Relaxed structures: Cs2GeI6

A uniaxial stress strained Cs2GeI6 along [110]. Positive strain is tensile. The atoms and the rest of the lattice relaxed, so that the only stress is the imposed one.

Cs2GeI6 (Fm-3m), relaxed in PBE (VASP):
{"group": "Fm-3m", "cell": {"a": 11.823}, "sites": [["Cs", "8c", 0.25, 0.25, 0.25], ["Ge", "4a", 0, 0, 0], ["I", "24e", 0, 0, 0.2366]]}

Cs2GeI6 (Fm-3m), relaxed in r2SCAN (VASP):
{"group": "Fm-3m", "cell": {"a": 11.639}, "sites": [["Cs", "8c", 0.25, 0.25, 0.25], ["Ge", "4a", 0, 0, 0], ["I", "24e", 0, 0, 0.2383]]}

Cs2GeI6 (Fm-3m), relaxed in PW91 (SIESTA):
{"group": "Fm-3m", "cell": {"a": 11.656}, "sites": [["Cs", "8c", 0.25, 0.25, 0.25], ["Ge", "4a", 0, 0, 0], ["I", "24e", 0, 0, 0.2444]]}

Cs2GeI6 (Fm-3m), -1.2% uniaxial strain along [110], relaxed in PBEsol (GPAW):
{"group": "Immm", "cell": {"a": 7.907, "b": 7.958, "c": 11.53}, "sites": [["Cs", "4j", 0, 0.5, 0.2493], ["Ge", "2a", 0, 0, 0], ["I", "4i", 0, 0, 0.2402], ["I", "8n", 0.2476, 0.2456, 0]]}

Cs2GeI6 (Fm-3m), -2.4% uniaxial strain along [110], relaxed in PBEsol (GPAW):
{"group": "Immm", "cell": {"a": 7.811, "b": 7.965, "c": 11.617}, "sites": [["Cs", "4j", 0, 0.5, 0.2483], ["Ge", "2a", 0, 0, 0], ["I", "4i", 0, 0, 0.2386], ["I", "8n", 0.25, 0.245, 0]]}

Cs2GeI6 (Fm-3m), -3.6% uniaxial strain along [110], relaxed in PBEsol (GPAW):
{"group": "Immm", "cell": {"a": 7.715, "b": 7.965, "c": 11.711}, "sites": [["Cs", "4j", 0, 0.5, 0.2476], ["Ge", "2a", 0, 0, 0], ["I", "4i", 0, 0, 0.2373], ["I", "8n", 0.2475, 0.2545, 0.5]]}

Cs2GeI6 (Fm-3m), -3.6% uniaxial strain along [110], relaxed in PBE (VASP):
{"group": "Immm", "cell": {"a": 8.067, "b": 8.351, "c": 12.112}, "sites": [["Cs", "4j", 0, 0.5, 0.2472], ["Ge", "2a", 0, 0, 0], ["I", "4i", 0, 0, 0.232], ["I", "8n", 0.244, 0.2367, 0]]}

Cs2GeI6 (Fm-3m), -3.6% uniaxial strain along [110], relaxed in r2SCAN (VASP):
{"group": "Immm", "cell": {"a": 7.933, "b": 8.206, "c": 11.904}, "sites": [["Cs", "4j", 0, 0.5, 0.2473], ["Ge", "2a", 0, 0, 0], ["I", "4i", 0, 0, 0.2342], ["I", "8n", 0.2454, 0.2388, 0]]}

Cs2GeI6 (Fm-3m), -3.6% uniaxial strain along [110], relaxed in PW91 (SIESTA):
{"group": "Immm", "cell": {"a": 7.944, "b": 8.171, "c": 12.145}, "sites": [["Cs", "4j", 0, 0.5, 0.2482], ["Ge", "2a", 0, 0, 0], ["I", "4i", 0, 0, 0.2354], ["I", "8n", 0.2483, 0.253, 0.5]]}

Cs2GeI6 (Fm-3m), -3.6% uniaxial strain along [110], other dimensions held, relaxed in PBEsol (GPAW):
{"group": "Immm", "cell": {"a": 7.715, "b": 8.003, "c": 11.318}, "sites": [["Cs", "4j", 0, 0.5, 0.2471], ["Ge", "2a", 0, 0, 0], ["I", "4i", 0, 0, 0.2446], ["I", "8n", 0.248, 0.2551, 0.5]]}
